Relaxed structures: TiAg2

In TiAg2, every Ag atom was replaced by Cu, Cd or Au. Each began in the structure of TiAg2, and the atoms and the lattice relaxed within its symmetry.

TiAg2 (P4/nmm), relaxed in LDA (VASP):
{"group": "P4/nmm", "origin": 2, "cell": {"a": 2.859, "c": 11.771}, "sites": [["Ag", "2c", 0.25, 0.25, 0.2488], ["Ag", "2c", 0.25, 0.25, 0.5831], ["Ti", "2c", 0.25, 0.25, 0.9215]]}

TiAg2 (P4/nmm), relaxed in r2SCAN+rVV10 (VASP):
{"group": "P4/nmm", "origin": 2, "cell": {"a": 2.93, "c": 11.863}, "sites": [["Ag", "2c", 0.25, 0.25, 0.2484], ["Ag", "2c", 0.25, 0.25, 0.5833], ["Ti", "2c", 0.25, 0.25, 0.9213]]}

TiAg2 (P4/nmm), relaxed in OFR2 (VASP):
{"group": "P4/nmm", "origin": 2, "cell": {"a": 2.915, "c": 11.84}, "sites": [["Ag", "2c", 0.25, 0.25, 0.2484], ["Ag", "2c", 0.25, 0.25, 0.5833], ["Ti", "2c", 0.25, 0.25, 0.9212]]}

TiAg2 (P4/nmm), relaxed in vdW-DF-C09 (SIESTA):
{"group": "P4/nmm", "origin": 2, "cell": {"a": 2.964, "c": 11.336}, "sites": [["Ag", "2c", 0.25, 0.25, 0.2472], ["Ag", "2c", 0.25, 0.25, 0.5839], ["Ti", "2c", 0.25, 0.25, 0.9207]]}

TiCu2 (P4/nmm), relaxed in PBEsol (our DFT code):
{"group": "P4/nmm", "origin": 2, "cell": {"a": 3.034, "c": 8.5}, "sites": [["Cu", "2c", 0.25, 0.25, 0.2748], ["Cu", "2c", 0.25, 0.25, 0.5742], ["Ti", "2c", 0.25, 0.25, 0.8995]]}

TiCu2 (P4/nmm), relaxed in LDA (VASP):
{"group": "P4/nmm", "origin": 2, "cell": {"a": 3.002, "c": 8.407}, "sites": [["Cu", "2c", 0.25, 0.25, 0.2749], ["Cu", "2c", 0.25, 0.25, 0.5742], ["Ti", "2c", 0.25, 0.25, 0.8997]]}

TiCu2 (P4/nmm), relaxed in r2SCAN+rVV10 (VASP):
{"group": "P4/nmm", "origin": 2, "cell": {"a": 3.036, "c": 8.588}, "sites": [["Cu", "2c", 0.25, 0.25, 0.2769], ["Cu", "2c", 0.25, 0.25, 0.5736], ["Ti", "2c", 0.25, 0.25, 0.8987]]}

TiCu2 (P4/nmm), relaxed in OFR2 (VASP):
{"group": "P4/nmm", "origin": 2, "cell": {"a": 3.034, "c": 8.535}, "sites": [["Cu", "2c", 0.25, 0.25, 0.276], ["Cu", "2c", 0.25, 0.25, 0.5738], ["Ti", "2c", 0.25, 0.25, 0.8987]]}

TiCu2 (P4/nmm), relaxed in vdW-DF-C09 (SIESTA):
{"group": "P4/nmm", "origin": 2, "cell": {"a": 3.015, "c": 8.569}, "sites": [["Cu", "2c", 0.25, 0.25, 0.2743], ["Cu", "2c", 0.25, 0.25, 0.5743], ["Ti", "2c", 0.25, 0.25, 0.9003]]}

TiCd2 (P4/nmm), relaxed in PBEsol (our DFT code):
{"group": "P4/nmm", "origin": 2, "cell": {"a": 2.913, "c": 13.378}, "sites": [["Cd", "2c", 0.25, 0.25, 0.2388], ["Cd", "2c", 0.25, 0.25, 0.5873], ["Ti", "2c", 0.25, 0.25, 0.9278]]}

TiCd2 (P4/nmm), relaxed in LDA (VASP):
{"group": "P4/nmm", "origin": 2, "cell": {"a": 2.879, "c": 13.221}, "sites": [["Cd", "2c", 0.25, 0.25, 0.2392], ["Cd", "2c", 0.25, 0.25, 0.5871], ["Ti", "2c", 0.25, 0.25, 0.9274]]}

TiCd2 (P4/nmm), relaxed in r2SCAN+rVV10 (VASP):
{"group": "P4/nmm", "origin": 2, "cell": {"a": 2.934, "c": 13.451}, "sites": [["Cd", "2c", 0.25, 0.25, 0.2397], ["Cd", "2c", 0.25, 0.25, 0.587], ["Ti", "2c", 0.25, 0.25, 0.9277]]}

TiCd2 (P4/nmm), relaxed in OFR2 (VASP):
{"group": "P4/nmm", "origin": 2, "cell": {"a": 2.926, "c": 13.416}, "sites": [["Cd", "2c", 0.25, 0.25, 0.2389], ["Cd", "2c", 0.25, 0.25, 0.5874], ["Ti", "2c", 0.25, 0.25, 0.9279]]}

TiCd2 (P4/nmm), relaxed in vdW-DF-C09 (SIESTA):
{"group": "P4/nmm", "origin": 2, "cell": {"a": 2.901, "c": 13.269}, "sites": [["Cd", "2c", 0.25, 0.25, 0.2396], ["Cd", "2c", 0.25, 0.25, 0.587], ["Ti", "2c", 0.25, 0.25, 0.927]]}

TiAu2 (P4/nmm), relaxed in LDA (VASP):
{"group": "P4/nmm", "origin": 2, "cell": {"a": 3.331, "c": 8.805}, "sites": [["Au", "2c", 0.25, 0.25, 0.238], ["Au", "2c", 0.25, 0.25, 0.5855], ["Ti", "2c", 0.25, 0.25, 0.9103]]}

TiAu2 (P4/nmm), relaxed in r2SCAN+rVV10 (VASP):
{"group": "P4/nmm", "origin": 2, "cell": {"a": 3.369, "c": 8.976}, "sites": [["Au", "2c", 0.25, 0.25, 0.2384], ["Au", "2c", 0.25, 0.25, 0.5858], ["Ti", "2c", 0.25, 0.25, 0.9099]]}

TiAu2 (P4/nmm), relaxed in OFR2 (VASP):
{"group": "P4/nmm", "origin": 2, "cell": {"a": 3.362, "c": 8.916}, "sites": [["Au", "2c", 0.25, 0.25, 0.2386], ["Au", "2c", 0.25, 0.25, 0.5857], ["Ti", "2c", 0.25, 0.25, 0.9095]]}

TiAu2 (P4/nmm), relaxed in vdW-DF-C09 (SIESTA):
{"group": "P4/nmm", "origin": 2, "cell": {"a": 3.326, "c": 9.033}, "sites": [["Au", "2c", 0.25, 0.25, 0.2388], ["Au", "2c", 0.25, 0.25, 0.5855], ["Ti", "2c", 0.25, 0.25, 0.9118]]}

TiCd2 (P4/nmm), held on the lattice of TiAg2, relaxed in r2SCAN (our DFT code):
{"group": "P4/nmm", "origin": 2, "cell": {"a": 2.932, "c": 11.985}, "sites": [["Cd", "2c", 0.25, 0.25, 0.2446], ["Cd", "2c", 0.25, 0.25, 0.5855], ["Ti", "2c", 0.25, 0.25, 0.9234]]}

TiCd2 (P4/nmm), held on the lattice of TiAg2, relaxed in PBEsol (our DFT code):
{"group": "P4/nmm", "origin": 2, "cell": {"a": 2.903, "c": 11.843}, "sites": [["Cd", "2c", 0.25, 0.25, 0.2443], ["Cd", "2c", 0.25, 0.25, 0.5855], ["Ti", "2c", 0.25, 0.25, 0.9233]]}

TiCd2 (P4/nmm), held on the lattice of TiAg2, relaxed in LDA (VASP):
{"group": "P4/nmm", "origin": 2, "cell": {"a": 2.859, "c": 11.771}, "sites": [["Cd", "2c", 0.25, 0.25, 0.2438], ["Cd", "2c", 0.25, 0.25, 0.5856], ["Ti", "2c", 0.25, 0.25, 0.9236]]}

TiCd2 (P4/nmm), held on the lattice of TiAg2, relaxed in r2SCAN+rVV10 (VASP):
{"group": "P4/nmm", "origin": 2, "cell": {"a": 2.929, "c": 11.867}, "sites": [["Cd", "2c", 0.25, 0.25, 0.2447], ["Cd", "2c", 0.25, 0.25, 0.5855], ["Ti", "2c", 0.25, 0.25, 0.923]]}

TiCd2 (P4/nmm), held on the lattice of TiAg2, relaxed in OFR2 (VASP):
{"group": "P4/nmm", "origin": 2, "cell": {"a": 2.915, "c": 11.838}, "sites": [["Cd", "2c", 0.25, 0.25, 0.2444], ["Cd", "2c", 0.25, 0.25, 0.5855], ["Ti", "2c", 0.25, 0.25, 0.9231]]}

TiCd2 (P4/nmm), held on the lattice of TiAg2, relaxed in vdW-DF-C09 (SIESTA):
{"group": "P4/nmm", "origin": 2, "cell": {"a": 2.964, "c": 11.336}, "sites": [["Cd", "2c", 0.25, 0.25, 0.2432], ["Cd", "2c", 0.25, 0.25, 0.5863], ["Ti", "2c", 0.25, 0.25, 0.9233]]}
